Relaxed structures: CdMg7S6Se2

Biaxial strain was applied to CdMg7S6Se2 in the (0001) plane. Positive strain is tensile. Indices refer to the conventional cell of the ordered crystal (P3m1). The atoms and the rest of the lattice relaxed, so that the only stress is the imposed one.

CdMg7S6Se2 (P3m1), relaxed in HSE06 (VASP):
{"group": "P3m1", "cell": {"a": 4.072, "c": 26.59}, "sites": [["Cd", "1b", "1/3", "2/3", 0.372], ["Mg", "1a", 0, 0, 0.0028], ["Mg", "1a", 0, 0, 0.4963], ["Mg", "1b", "1/3", "2/3", 0.124], ["Mg", "1b", "1/3", "2/3", 0.7497], ["Mg", "1c", "2/3", "1/3", 0.2452], ["Mg", "1c", "2/3", "1/3", 0.6286], ["Mg", "1c", "2/3", "1/3", 0.8816], ["S", "1a", 0, 0, 0.0949], ["S", "1b", "1/3", "2/3", 0.2162], ["S", "1b", "1/3", "2/3", 0.4679], ["S", "1c", "2/3", "1/3", 0.3372], ["S", "1c", "2/3", "1/3", 0.7207], ["S", "1c", "2/3", "1/3", 0.9737], ["Se", "1a", 0, 0, 0.5931], ["Se", "1b", "1/3", "2/3", 0.8464]]}

CdMg7S6Se2 (P3m1), +1% biaxial strain in the (0001) plane, relaxed in HSE06 (VASP):
{"group": "P3m1", "cell": {"a": 4.113, "c": 26.383}, "sites": [["Cd", "1b", "1/3", "2/3", 0.3714], ["Mg", "1a", 0, 0, 0.0024], ["Mg", "1a", 0, 0, 0.4959], ["Mg", "1b", "1/3", "2/3", 0.1237], ["Mg", "1b", "1/3", "2/3", 0.7494], ["Mg", "1c", "2/3", "1/3", 0.2448], ["Mg", "1c", "2/3", "1/3", 0.6282], ["Mg", "1c", "2/3", "1/3", 0.8811], ["S", "1a", 0, 0, 0.0953], ["S", "1b", "1/3", "2/3", 0.2166], ["S", "1b", "1/3", "2/3", 0.4683], ["S", "1c", "2/3", "1/3", 0.3376], ["S", "1c", "2/3", "1/3", 0.7212], ["S", "1c", "2/3", "1/3", 0.9741], ["Se", "1a", 0, 0, 0.5936], ["Se", "1b", "1/3", "2/3", 0.8469]]}

CdMg7S6Se2 (P3m1), +1% biaxial strain in the (0001) plane, relaxed in PBEsol (VASP):
{"group": "P3m1", "cell": {"a": 4.103, "c": 26.286}, "sites": [["Cd", "1b", "1/3", "2/3", 0.3713], ["Mg", "1a", 0, 0, 0.0027], ["Mg", "1a", 0, 0, 0.4948], ["Mg", "1b", "1/3", "2/3", 0.124], ["Mg", "1b", "1/3", "2/3", 0.749], ["Mg", "1c", "2/3", "1/3", 0.2453], ["Mg", "1c", "2/3", "1/3", 0.6278], ["Mg", "1c", "2/3", "1/3", 0.8814], ["S", "1a", 0, 0, 0.0959], ["S", "1b", "1/3", "2/3", 0.2172], ["S", "1b", "1/3", "2/3", 0.4676], ["S", "1c", "2/3", "1/3", 0.3384], ["S", "1c", "2/3", "1/3", 0.721], ["S", "1c", "2/3", "1/3", 0.9746], ["Se", "1a", 0, 0, 0.5928], ["Se", "1b", "1/3", "2/3", 0.8467]]}

CdMg7S6Se2 (P3m1), +1% biaxial strain in the (0001) plane, relaxed in r2SCAN (VASP):
{"group": "P3m1", "cell": {"a": 4.109, "c": 26.365}, "sites": [["Cd", "1b", "1/3", "2/3", 0.3715], ["Mg", "1a", 0, 0, 0.0025], ["Mg", "1a", 0, 0, 0.4958], ["Mg", "1b", "1/3", "2/3", 0.1237], ["Mg", "1b", "1/3", "2/3", 0.7494], ["Mg", "1c", "2/3", "1/3", 0.2448], ["Mg", "1c", "2/3", "1/3", 0.6281], ["Mg", "1c", "2/3", "1/3", 0.8812], ["S", "1a", 0, 0, 0.0954], ["S", "1b", "1/3", "2/3", 0.2166], ["S", "1b", "1/3", "2/3", 0.4684], ["S", "1c", "2/3", "1/3", 0.3375], ["S", "1c", "2/3", "1/3", 0.7211], ["S", "1c", "2/3", "1/3", 0.9742], ["Se", "1a", 0, 0, 0.5935], ["Se", "1b", "1/3", "2/3", 0.8469]]}

CdMg7S6Se2 (P3m1), +2% biaxial strain in the (0001) plane, relaxed in HSE06 (VASP):
{"group": "P3m1", "cell": {"a": 4.154, "c": 26.18}, "sites": [["Cd", "1b", "1/3", "2/3", 0.3708], ["Mg", "1a", 0, 0, 0.002], ["Mg", "1a", 0, 0, 0.4955], ["Mg", "1b", "1/3", "2/3", 0.1233], ["Mg", "1b", "1/3", "2/3", 0.749], ["Mg", "1c", "2/3", "1/3", 0.2445], ["Mg", "1c", "2/3", "1/3", 0.6278], ["Mg", "1c", "2/3", "1/3", 0.8807], ["S", "1a", 0, 0, 0.0957], ["S", "1b", "1/3", "2/3", 0.217], ["S", "1b", "1/3", "2/3", 0.4687], ["S", "1c", "2/3", "1/3", 0.3381], ["S", "1c", "2/3", "1/3", 0.7216], ["S", "1c", "2/3", "1/3", 0.9744], ["Se", "1a", 0, 0, 0.594], ["Se", "1b", "1/3", "2/3", 0.8473]]}

CdMg7S6Se2 (P3m1), +2% biaxial strain in the (0001) plane, relaxed in PBEsol (VASP):
{"group": "P3m1", "cell": {"a": 4.143, "c": 26.06}, "sites": [["Cd", "1b", "1/3", "2/3", 0.3707], ["Mg", "1a", 0, 0, 0.0022], ["Mg", "1a", 0, 0, 0.4944], ["Mg", "1b", "1/3", "2/3", 0.1236], ["Mg", "1b", "1/3", "2/3", 0.7486], ["Mg", "1c", "2/3", "1/3", 0.2449], ["Mg", "1c", "2/3", "1/3", 0.6273], ["Mg", "1c", "2/3", "1/3", 0.8809], ["S", "1a", 0, 0, 0.0963], ["S", "1b", "1/3", "2/3", 0.2177], ["S", "1b", "1/3", "2/3", 0.468], ["S", "1c", "2/3", "1/3", 0.3389], ["S", "1c", "2/3", "1/3", 0.7214], ["S", "1c", "2/3", "1/3", 0.975], ["Se", "1a", 0, 0, 0.5933], ["Se", "1b", "1/3", "2/3", 0.8473]]}

CdMg7S6Se2 (P3m1), +2% biaxial strain in the (0001) plane, relaxed in r2SCAN (VASP):
{"group": "P3m1", "cell": {"a": 4.15, "c": 26.16}, "sites": [["Cd", "1b", "1/3", "2/3", 0.3709], ["Mg", "1a", 0, 0, 0.0021], ["Mg", "1a", 0, 0, 0.4953], ["Mg", "1b", "1/3", "2/3", 0.1234], ["Mg", "1b", "1/3", "2/3", 0.749], ["Mg", "1c", "2/3", "1/3", 0.2445], ["Mg", "1c", "2/3", "1/3", 0.6276], ["Mg", "1c", "2/3", "1/3", 0.8807], ["S", "1a", 0, 0, 0.0958], ["S", "1b", "1/3", "2/3", 0.2171], ["S", "1b", "1/3", "2/3", 0.4687], ["S", "1c", "2/3", "1/3", 0.338], ["S", "1c", "2/3", "1/3", 0.7214], ["S", "1c", "2/3", "1/3", 0.9745], ["Se", "1a", 0, 0, 0.5939], ["Se", "1b", "1/3", "2/3", 0.8474]]}

CdMg7S6Se2 (P3m1), +3% biaxial strain in the (0001) plane, relaxed in HSE06 (VASP):
{"group": "P3m1", "cell": {"a": 4.195, "c": 25.977}, "sites": [["Cd", "1b", "1/3", "2/3", 0.3703], ["Mg", "1a", 0, 0, 0.0016], ["Mg", "1a", 0, 0, 0.4951], ["Mg", "1b", "1/3", "2/3", 0.1229], ["Mg", "1b", "1/3", "2/3", 0.7487], ["Mg", "1c", "2/3", "1/3", 0.2442], ["Mg", "1c", "2/3", "1/3", 0.6274], ["Mg", "1c", "2/3", "1/3", 0.8802], ["S", "1a", 0, 0, 0.0961], ["S", "1b", "1/3", "2/3", 0.2174], ["S", "1b", "1/3", "2/3", 0.469], ["S", "1c", "2/3", "1/3", 0.3385], ["S", "1c", "2/3", "1/3", 0.722], ["S", "1c", "2/3", "1/3", 0.9748], ["Se", "1a", 0, 0, 0.5945], ["Se", "1b", "1/3", "2/3", 0.8478]]}

CdMg7S6Se2 (P3m1), +3% biaxial strain in the (0001) plane, relaxed in PBEsol (VASP):
{"group": "P3m1", "cell": {"a": 4.184, "c": 25.833}, "sites": [["Cd", "1b", "1/3", "2/3", 0.37], ["Mg", "1a", 0, 0, 0.0018], ["Mg", "1a", 0, 0, 0.4939], ["Mg", "1b", "1/3", "2/3", 0.1232], ["Mg", "1b", "1/3", "2/3", 0.7482], ["Mg", "1c", "2/3", "1/3", 0.2445], ["Mg", "1c", "2/3", "1/3", 0.6269], ["Mg", "1c", "2/3", "1/3", 0.8804], ["S", "1a", 0, 0, 0.0967], ["S", "1b", "1/3", "2/3", 0.2181], ["S", "1b", "1/3", "2/3", 0.4684], ["S", "1c", "2/3", "1/3", 0.3393], ["S", "1c", "2/3", "1/3", 0.7219], ["S", "1c", "2/3", "1/3", 0.9754], ["Se", "1a", 0, 0, 0.5938], ["Se", "1b", "1/3", "2/3", 0.8478]]}

CdMg7S6Se2 (P3m1), +3% biaxial strain in the (0001) plane, relaxed in r2SCAN (VASP):
{"group": "P3m1", "cell": {"a": 4.19, "c": 25.955}, "sites": [["Cd", "1b", "1/3", "2/3", 0.3704], ["Mg", "1a", 0, 0, 0.0016], ["Mg", "1a", 0, 0, 0.495], ["Mg", "1b", "1/3", "2/3", 0.123], ["Mg", "1b", "1/3", "2/3", 0.7486], ["Mg", "1c", "2/3", "1/3", 0.2442], ["Mg", "1c", "2/3", "1/3", 0.6273], ["Mg", "1c", "2/3", "1/3", 0.8801], ["S", "1a", 0, 0, 0.0961], ["S", "1b", "1/3", "2/3", 0.2175], ["S", "1b", "1/3", "2/3", 0.4691], ["S", "1c", "2/3", "1/3", 0.3385], ["S", "1c", "2/3", "1/3", 0.7218], ["S", "1c", "2/3", "1/3", 0.9748], ["Se", "1a", 0, 0, 0.5944], ["Se", "1b", "1/3", "2/3", 0.8478]]}

CdMg7S6Se2 (P3m1), +3% biaxial strain in the (0001) plane, other dimensions held, relaxed in HSE06 (VASP):
{"group": "P3m1", "cell": {"a": 4.195, "c": 26.59}, "sites": [["Cd", "1b", "1/3", "2/3", 0.3709], ["Mg", "1a", 0, 0, 0.0023], ["Mg", "1a", 0, 0, 0.4956], ["Mg", "1b", "1/3", "2/3", 0.1237], ["Mg", "1b", "1/3", "2/3", 0.7492], ["Mg", "1c", "2/3", "1/3", 0.245], ["Mg", "1c", "2/3", "1/3", 0.6279], ["Mg", "1c", "2/3", "1/3", 0.8808], ["S", "1a", 0, 0, 0.0955], ["S", "1b", "1/3", "2/3", 0.2169], ["S", "1b", "1/3", "2/3", 0.4682], ["S", "1c", "2/3", "1/3", 0.3381], ["S", "1c", "2/3", "1/3", 0.7212], ["S", "1c", "2/3", "1/3", 0.9741], ["Se", "1a", 0, 0, 0.5939], ["Se", "1b", "1/3", "2/3", 0.8472]]}

CdMg7S6Se2 (P3m1), +3% biaxial strain in the (0001) plane, other dimensions held, relaxed in PBEsol (VASP):
{"group": "P3m1", "cell": {"a": 4.184, "c": 26.512}, "sites": [["Cd", "1b", "1/3", "2/3", 0.3709], ["Mg", "1a", 0, 0, 0.0026], ["Mg", "1a", 0, 0, 0.4945], ["Mg", "1b", "1/3", "2/3", 0.1241], ["Mg", "1b", "1/3", "2/3", 0.7488], ["Mg", "1c", "2/3", "1/3", 0.2455], ["Mg", "1c", "2/3", "1/3", 0.6274], ["Mg", "1c", "2/3", "1/3", 0.881], ["S", "1a", 0, 0, 0.096], ["S", "1b", "1/3", "2/3", 0.2176], ["S", "1b", "1/3", "2/3", 0.4675], ["S", "1c", "2/3", "1/3", 0.3389], ["S", "1c", "2/3", "1/3", 0.7209], ["S", "1c", "2/3", "1/3", 0.9746], ["Se", "1a", 0, 0, 0.593], ["Se", "1b", "1/3", "2/3", 0.8471]]}

CdMg7S6Se2 (P3m1), +3% biaxial strain in the (0001) plane, other dimensions held, relaxed in r2SCAN (VASP):
{"group": "P3m1", "cell": {"a": 4.19, "c": 26.574}, "sites": [["Cd", "1b", "1/3", "2/3", 0.3709], ["Mg", "1a", 0, 0, 0.0024], ["Mg", "1a", 0, 0, 0.4954], ["Mg", "1b", "1/3", "2/3", 0.1238], ["Mg", "1b", "1/3", "2/3", 0.7493], ["Mg", "1c", "2/3", "1/3", 0.2449], ["Mg", "1c", "2/3", "1/3", 0.6276], ["Mg", "1c", "2/3", "1/3", 0.8809], ["S", "1a", 0, 0, 0.0957], ["S", "1b", "1/3", "2/3", 0.217], ["S", "1b", "1/3", "2/3", 0.4682], ["S", "1c", "2/3", "1/3", 0.3379], ["S", "1c", "2/3", "1/3", 0.7211], ["S", "1c", "2/3", "1/3", 0.9743], ["Se", "1a", 0, 0, 0.5937], ["Se", "1b", "1/3", "2/3", 0.8473]]}
